Relaxed structures: PrAlGe

In PrAlGe, every Pr atom was replaced by La, Nd or Sm. Each began in the structure of PrAlGe, and the atoms and the lattice relaxed within its symmetry.

PrAlGe (I41md), spin-polarized, relaxed in LDA (VASP):
{"group": "I4_1md", "cell": {"a": 4.155, "c": 14.578}, "sites": [["Al", "4a", 0, 0, 0.0832], ["Ge", "4a", 0, 0, 0.2487], ["Pr", "4a", 0, 0, 0.6666]]}

LaAlGe (I41md), relaxed in LDA (VASP):
{"group": "I4_1md", "cell": {"a": 4.278, "c": 14.625}, "sites": [["Al", "4a", 0, 0, 0.0827], ["Ge", "4a", 0, 0, 0.2494], ["La", "4a", 0, 0, 0.6664]]}

NdAlGe (I41md), spin-polarized, relaxed in LDA (VASP):
{"group": "I4_1md", "cell": {"a": 4.163, "c": 14.615}, "sites": [["Al", "4a", 0, 0, 0.0833], ["Ge", "4a", 0, 0, 0.2487], ["Nd", "4a", 0, 0, 0.6665]]}

SmAlGe (I41md), spin-polarized, relaxed in LDA (VASP):
{"group": "I4_1md", "cell": {"a": 4.182, "c": 14.614}, "sites": [["Al", "4a", 0, 0, 0.0834], ["Ge", "4a", 0, 0, 0.2488], ["Sm", "4a", 0, 0, 0.6663]]}
